Relaxed structures: NiBrI

One point defect at a time was put into NiBrI: I-on-Br antisite; I interstitial. The perfect cell has 24 atoms. Its lattice was held, and the atoms relaxed.

A neutral I-on-Br antisite in NiBrI (R3m), 24-atom cell, spin-polarized, relaxed in rev-vdW-DF2 (VASP):
{"group": "R3m", "cell": {"a": 7.594, "c": 36.692}, "sites": [["Br", "3a", 0, 0, 0.3729], ["Br", "9b", 0.0002, 0.5001, 0.3727], ["Br", "9b", 0.0011, 0.5005, 0.8715], ["I", "3a", 0, 0, 0.1245], ["I", "3a", 0, 0, 0.6265], ["I", "3a", 0, 0, 0.8754], ["I", "9b", 0, 0.5, 0.1258], ["I", "9b", 0.1673, 0.3346, 0.9604], ["Ni", "3a", 0, 0, 0.0018], ["Ni", "3a", 0, 0, 0.5008], ["Ni", "9b", 0.1669, 0.3337, 0.3353], ["Ni", "9b", 0.1687, 0.3375, 0.8337]]}

A neutral I interstitial in NiBrI (R3m), 24-atom cell, spin-polarized, relaxed in rev-vdW-DF2 (VASP):
25
Lattice="-3.7971 -6.5767 0 -3.7971 6.5767 0 -3.7971 2.1922 -12.2308" pbc="T T T"
Br -9.355 0.959 -11.206
Br -5.833 0.959 -11.206
Br -7.594 -2.389 -11.061
I -7.594 4.048 -11.028
Br -7.594 6.48 -9.242
I -7.594 2.023 -7.599
I -3.797 2.191 -7.46
I -5.852 -1.343 -7.441
I -5.539 5.233 -7.441
Ni -5.716 0.938 -6.022
Ni -7.594 4.203 -6.036
Ni -5.676 7.515 -6.022
Ni -3.797 4.223 -5.868
Br -5.706 -3.454 -4.651
Br -3.797 -0.169 -4.717
Br -5.686 3.123 -4.651
Br -7.594 -0.119 -4.622
I -3.797 -2.42 -1.829
I -5.709 0.923 -1.783
I -1.885 0.923 -1.783
I -3.797 4.198 -1.697
Ni -3.797 -0.221 -0.397
Ni -5.733 3.095 -0.242
Ni -1.861 3.095 -0.242
Ni -3.797 6.411 -0.242
